Relaxed structures: Co2FeAl

Biaxial strain was applied to Co2FeAl in the (110) plane. Positive strain is tensile. The atoms and the rest of the lattice relaxed, so that the only stress is the imposed one.

Co2FeAl (Fm-3m), spin-polarized, relaxed in WC (GPAW):
{"group": "Fm-3m", "cell": {"a": 5.648}, "sites": [["Al", "4b", 0, 0, 0.5], ["Co", "8c", 0.25, 0.25, 0.25], ["Fe", "4a", 0, 0, 0]]}

Co2FeAl (Fm-3m), +0.8% biaxial strain in the (110) plane, spin-polarized, relaxed in PBEsol (VASP):
{"group": "Immm", "cell": {"a": 3.957, "b": 4.009, "c": 5.669}, "sites": [["Al", "2c", 0, 0, 0.5], ["Co", "4j", 0, 0.5, 0.2503], ["Fe", "2a", 0, 0, 0]]}

Co2FeAl (Fm-3m), +0.8% biaxial strain in the (110) plane, spin-polarized, relaxed in r2SCAN (our DFT code):
{"group": "Immm", "cell": {"a": 3.984, "b": 4.033, "c": 5.704}, "sites": [["Al", "2c", 0, 0, 0.5], ["Co", "4j", 0, 0.5, 0.2502], ["Fe", "2a", 0, 0, 0]]}

Co2FeAl (Fm-3m), +1.6% biaxial strain in the (110) plane, spin-polarized, relaxed in PBEsol (VASP):
{"group": "Immm", "cell": {"a": 3.938, "b": 4.04, "c": 5.714}, "sites": [["Al", "2c", 0, 0, 0.5], ["Co", "4j", 0, 0.5, 0.2506], ["Fe", "2a", 0, 0, 0]]}

Co2FeAl (Fm-3m), +1.6% biaxial strain in the (110) plane, spin-polarized, relaxed in r2SCAN (our DFT code):
{"group": "Immm", "cell": {"a": 3.967, "b": 4.065, "c": 5.749}, "sites": [["Al", "2c", 0, 0, 0.5], ["Co", "4j", 0, 0.5, 0.2504], ["Fe", "2a", 0, 0, 0]]}

Co2FeAl (Fm-3m), +2.4% biaxial strain in the (110) plane, spin-polarized, relaxed in PBEsol (VASP):
{"group": "Immm", "cell": {"a": 3.917, "b": 4.072, "c": 5.759}, "sites": [["Al", "2c", 0, 0, 0.5], ["Co", "4j", 0, 0.5, 0.251], ["Fe", "2a", 0, 0, 0]]}

Co2FeAl (Fm-3m), +2.4% biaxial strain in the (110) plane, spin-polarized, relaxed in WC (GPAW):
{"group": "Immm", "cell": {"a": 3.934, "b": 4.089, "c": 5.783}, "sites": [["Al", "2c", 0, 0, 0.5], ["Co", "4j", 0, 0.5, 0.2508], ["Fe", "2a", 0, 0, 0]]}

Co2FeAl (Fm-3m), +2.4% biaxial strain in the (110) plane, spin-polarized, relaxed in r2SCAN (our DFT code):
{"group": "Immm", "cell": {"a": 3.95, "b": 4.097, "c": 5.795}, "sites": [["Al", "2c", 0, 0, 0.5], ["Co", "4j", 0, 0.5, 0.2506], ["Fe", "2a", 0, 0, 0]]}

Co2FeAl (Fm-3m), +2.4% biaxial strain in the (110) plane, other dimensions held, spin-polarized, relaxed in PBEsol (VASP):
{"group": "Immm", "cell": {"a": 3.977, "b": 4.072, "c": 5.759}, "sites": [["Al", "2c", 0, 0, 0.5], ["Co", "4j", 0, 0.5, 0.2506], ["Fe", "2a", 0, 0, 0]]}

Co2FeAl (Fm-3m), +2.4% biaxial strain in the (110) plane, other dimensions held, spin-polarized, relaxed in r2SCAN (our DFT code):
{"group": "Immm", "cell": {"a": 4.001, "b": 4.097, "c": 5.795}, "sites": [["Al", "2c", 0, 0, 0.5], ["Co", "4j", 0, 0.5, 0.2504], ["Fe", "2a", 0, 0, 0]]}
